Relaxed structures: CeOBiS2

In CeOBiS2, every Ce atom was replaced by Nd, Gd or Lu. Each began in the structure of CeOBiS2, and the atoms and the lattice relaxed within its symmetry.

CeOBiS2 (P4/nmm), spin-polarized, relaxed in rev-vdW-DF2 (VASP):
{"group": "P4/nmm", "origin": 2, "cell": {"a": 3.995, "c": 13.466}, "sites": [["Bi", "2c", 0.25, 0.25, 0.3783], ["Ce", "2c", 0.25, 0.25, 0.9079], ["O", "2a", 0.25, 0.75, 0], ["S", "2c", 0.25, 0.25, 0.1851], ["S", "2c", 0.25, 0.25, 0.6129]]}

LuOBiS2 (P4/nmm), relaxed in rev-vdW-DF2 (VASP):
{"group": "P4/nmm", "origin": 2, "cell": {"a": 3.868, "c": 14.009}, "sites": [["Bi", "2c", 0.25, 0.25, 0.3617], ["Lu", "2c", 0.25, 0.25, 0.9225], ["O", "2a", 0.25, 0.75, 0], ["S", "2c", 0.25, 0.25, 0.1803], ["S", "2c", 0.25, 0.25, 0.6011]]}

LuOBiS2 (P4/nmm), held on the lattice of CeOBiS2, relaxed in rev-vdW-DF2 (VASP):
{"group": "P4/nmm", "origin": 2, "cell": {"a": 3.995, "c": 13.466}, "sites": [["Bi", "2c", 0.25, 0.25, 0.3667], ["Lu", "2c", 0.25, 0.25, 0.9239], ["O", "2a", 0.25, 0.75, 0], ["S", "2c", 0.25, 0.25, 0.1799], ["S", "2c", 0.25, 0.25, 0.6101]]}

LuOBiS2 (P4/nmm), held on the lattice of CeOBiS2, relaxed in r2SCAN+D3(BJ) (VASP):
{"group": "P4/nmm", "origin": 2, "cell": {"a": 3.991, "c": 13.461}, "sites": [["Bi", "2c", 0.25, 0.25, 0.3656], ["Lu", "2c", 0.25, 0.25, 0.924], ["O", "2a", 0.25, 0.75, 0], ["S", "2c", 0.25, 0.25, 0.1806], ["S", "2c", 0.25, 0.25, 0.6129]]}
